Orthorhombic CaVCrO4 from first principles

CaVCrO4 was built from MgVCrO4 (Imma; itself made from MgV2O4 by substitution) by replacing Mg by Ca.

How was it computed?
We optimised the atoms and lattice with plane-wave PBEsol in VASP, keeping the symmetry. For comparison we relaxed it with the machine-learned potential PET-OMat-S.

Computing times, on virtual CPUs of a shared server
Method | k-points | One run
PBEsol (VASP) | 7×7×7 | 3.7 min on 12 CPUs
PET-OMat-S | n/a | under 1 s on 1 CPU
One run is the wall time to compute the 14-atom cell from scratch, at fixed geometry with those k-points, plus any analysis of its bands, orbitals and charges, which differs between methods.

The density of states is a broadened average over interpolated bands, and can be 20% or more from the value at the Fermi level itself. The orbitals' densities at the program's own Fermi level add up to more than the PBEsol density of states. Two such values in three are over 10% too low, and some by half. PBEsol often misses the gap of magnetic compounds like this one. Bulk CaVCrO4 was computed with one antiparallel order, which can lower its symmetry. At its relaxed geometry under PBEsol, the parallel order ends about 25 meV per magnetic atom higher, and no other order was tried.

Where are the atoms?
The crystal is orthorhombic, Imma (No. 74), with a = 6.015 Å, b = 6.145 Å, c = 8.764 Å. Its sites are O 8h (0, 0.035, 0.728), 8i (0.212, 1/4, 0.518); Ca 4e (0, 1/4, 0.128); V 4d (1/4, 1/4, 3/4); Cr 4b (0, 0, 1/2).

What is known of its stability?
At 0 K, PET-OMat-S finds no imaginary vibration at the zone centre.

What does the calculation predict?
Property | Method and value
Formation energy (eV/atom) | PBEsol gives −2.404
Spin moment per atom (μB) | PBEsol gives 0.14
Volume per atom (Å³) | PBEsol gives 11.57, PET-OMat-S gives 12.47
Bulk modulus (GPa) | PET-OMat-S gives 149
Density of states within 0.4 eV of E_F (states/eV per atom) | PBEsol gives 0.39

It has no band gap in PBEsol, and the states at the Fermi level are mainly V d.